Relaxed structures: La3Y2LuO9

The amount of N in La3Y2LuO9 was varied, by putting it in place of one O atom (next to 2 La, 1 Lu and 1 Y) in cells of 45 and 15 atoms. In each cell the atoms and the lattice relaxed.

N substituting for O (next to 2 La, 1 Lu and 1 Y) in La3Y2LuO9 (P3m1), 3.7% N, spin-polarized, relaxed in HSE06:
45
Lattice="0.0074 10.597 -0.0003 9.1733 5.3049 0.0004 3.0523 -5.2961 -9.448" pbc="T T T"
La 9.215 5.279 -7.868
La 6.077 7.093 -7.878
La 6.116 0.012 -7.843
La 3.061 1.775 -7.849
La 9.168 1.766 -7.845
La 3.056 5.295 -7.834
O 4.579 0.9 -6.18
O 7.651 0.894 -6.176
O 3.058 3.523 -6.174
O 9.171 3.522 -6.167
O 4.591 6.194 -6.168
N 7.633 6.194 -6.176
O 10.716 6.198 -6.171
O 6.112 8.83 -6.173
O 10.69 11.486 -6.171
Y 3.061 1.772 -4.712
Lu 3.051 5.293 -4.68
Lu 9.205 5.287 -4.661
Y 6.057 7.106 -4.687
Lu 6.121 10.613 -4.688
Y 9.175 12.364 -4.707
O 1.493 0.847 -3.207
O 4.645 0.865 -3.225
O 3.061 3.597 -3.218
O 9.184 3.591 -3.204
O 1.581 6.14 -3.216
O 4.514 6.157 -3.206
O 7.712 6.15 -3.174
O 6.104 8.913 -3.212
O 7.593 11.456 -3.222
La 3.067 1.766 -1.639
Y 3.06 5.303 -1.626
Y 9.175 5.302 -1.616
La 6.129 7.059 -1.63
Y 6.119 10.601 -1.636
La 9.181 12.369 -1.634
O 1.474 0.859 -0.07
O 3.055 3.598 -0.076
O 1.58 6.169 -0.058
O 4.553 6.158 -0.057
O 6.132 8.868 -0.077
O 4.64 11.453 -0.08
O 7.622 11.461 -0.078
O 9.178 14.18 -0.052
O 7.682 6.154 -0.041

N substituting for O (next to 2 La, 1 Lu and 1 Y) in La3Y2LuO9 (P3m1), 3.7% N, spin-polarized, relaxed in PBEsol:
45
Lattice="0.0181 10.5393 0.0016 9.1181 5.2854 -0.0018 3.03 -5.2659 -9.4153" pbc="T T T"
La 6.08 0.013 -7.811
La 3.043 1.767 -7.821
La 9.11 1.766 -7.821
La 3.047 5.268 -7.804
La 9.16 5.26 -7.834
La 6.055 7.054 -7.845
O 4.549 0.889 -6.153
O 7.602 0.895 -6.152
N 7.595 6.165 -6.154
O 3.044 3.508 -6.148
O 9.109 3.518 -6.14
O 4.577 6.154 -6.139
O 10.644 6.177 -6.142
O 6.095 8.784 -6.143
O 10.641 11.44 -6.147
Y 3.041 1.765 -4.688
Lu 3.041 5.266 -4.665
Lu 9.14 5.274 -4.653
Y 6.043 7.062 -4.667
Lu 6.095 10.557 -4.671
Y 9.128 12.308 -4.686
O 1.478 0.845 -3.199
O 4.617 0.863 -3.217
O 3.043 3.582 -3.211
O 9.124 3.585 -3.199
O 1.58 6.107 -3.209
O 4.49 6.12 -3.197
O 7.667 6.125 -3.178
O 6.079 8.875 -3.203
O 7.554 11.401 -3.215
La 3.045 1.761 -1.631
Y 3.045 5.276 -1.622
Y 9.121 5.282 -1.617
La 6.088 7.031 -1.628
Y 6.093 10.551 -1.631
La 9.132 12.313 -1.631
O 1.464 0.851 -0.073
O 3.041 3.583 -0.078
O 1.575 6.137 -0.058
O 4.527 6.132 -0.058
O 6.097 8.826 -0.08
O 4.622 11.396 -0.078
O 7.584 11.409 -0.081
O 9.132 14.112 -0.054
O 7.636 6.129 -0.049

N substituting for O (next to 2 La, 1 Lu and 1 Y) in La3Y2LuO9 (P3m1), 3.7% N, spin-polarized, relaxed in r2SCAN:
45
Lattice="0.0116 10.6115 0.0007 9.1838 5.3157 -0.0006 3.0545 -5.303 -9.478" pbc="T T T"
La 6.123 0.012 -7.864
La 3.065 1.778 -7.871
La 9.177 1.771 -7.868
La 3.063 5.303 -7.856
La 9.227 5.289 -7.889
La 6.089 7.103 -7.898
O 4.586 0.898 -6.19
O 7.656 0.896 -6.187
O 3.063 3.533 -6.184
O 9.179 3.536 -6.176
O 4.598 6.198 -6.176
N 7.649 6.202 -6.19
O 10.723 6.21 -6.18
O 6.127 8.847 -6.181
O 10.711 11.506 -6.182
Y 3.064 1.776 -4.721
Lu 3.058 5.301 -4.695
Lu 9.213 5.3 -4.679
Y 6.073 7.113 -4.698
Lu 6.132 10.628 -4.703
Y 9.189 12.385 -4.718
O 1.489 0.846 -3.223
O 4.654 0.865 -3.242
O 3.064 3.608 -3.235
O 9.193 3.606 -3.221
O 1.589 6.146 -3.233
O 4.517 6.162 -3.222
O 7.725 6.16 -3.197
O 6.116 8.934 -3.228
O 7.601 11.472 -3.239
La 3.069 1.77 -1.645
Y 3.064 5.311 -1.636
Y 9.186 5.313 -1.628
La 6.134 7.072 -1.638
Y 6.13 10.619 -1.645
La 9.194 12.39 -1.642
O 1.475 0.859 -0.074
O 3.06 3.604 -0.08
O 1.584 6.178 -0.06
O 4.558 6.169 -0.06
O 6.14 8.882 -0.082
O 4.649 11.471 -0.081
O 7.634 11.48 -0.082
O 9.192 14.203 -0.055
O 7.691 6.166 -0.047

N substituting for O (next to 2 La, 1 Lu and 1 Y) in La3Y2LuO9 (P3m1), 11.1% N, spin-polarized, relaxed in HSE06:
15
Lattice="6.1272 0.0138 0.0006 -3.0517 5.3132 -0.0006 0.0008 -0.0005 9.4891" pbc="T T T"
La 3.028 1.803 1.578
La -3.011 5.29 1.586
O 1.538 0.902 3.295
N 4.585 0.904 3.284
O 3.064 3.544 3.295
Y 3.009 1.814 4.781
Lu -3.027 5.299 4.807
O 1.48 0.858 6.27
O 4.662 0.86 6.289
O 3.072 3.617 6.27
La 3.09 1.767 7.847
Y 0.001 -0.001 7.854
O 1.5 0.861 9.407
O 4.646 0.869 9.433
O 3.079 3.598 9.407

N substituting for O (next to 2 La, 1 Lu and 1 Y) in La3Y2LuO9 (P3m1), 11.1% N, spin-polarized, relaxed in PBEsol:
15
Lattice="6.0744 0.0314 -0.0047 -3.0101 5.2763 0.0047 -0.0074 0.0043 9.4543" pbc="T T T"
La 3.01 1.801 1.574
La -2.967 5.252 1.591
O 1.528 0.897 3.291
N 4.551 0.911 3.267
O 3.052 3.536 3.291
Y 2.998 1.808 4.769
Lu -2.995 5.267 4.79
O 1.457 0.86 6.245
O 4.614 0.874 6.247
O 3.048 3.616 6.245
La 3.047 1.779 7.817
Y -3.014 5.279 7.828
O 1.478 0.866 9.368
O 4.598 0.884 9.392
O 3.053 3.594 9.368

N substituting for O (next to 2 La, 1 Lu and 1 Y) in La3Y2LuO9 (P3m1), 11.1% N, spin-polarized, relaxed in r2SCAN:
15
Lattice="6.1286 0.0205 -0.002 -3.0465 5.3178 0.002 -0.0031 0.0018 9.5187" pbc="T T T"
La 3.03 1.809 1.587
La -3.004 5.293 1.597
O 1.536 0.901 3.317
N 4.591 0.908 3.297
O 3.069 3.557 3.317
Y 3.015 1.818 4.8
Lu -3.026 5.306 4.823
O 1.472 0.859 6.284
O 4.662 0.867 6.294
O 3.074 3.634 6.284
La 3.085 1.778 7.869
Y -3.048 5.319 7.876
O 1.496 0.867 9.431
O 3.079 3.609 9.431
O 4.643 0.878 9.458
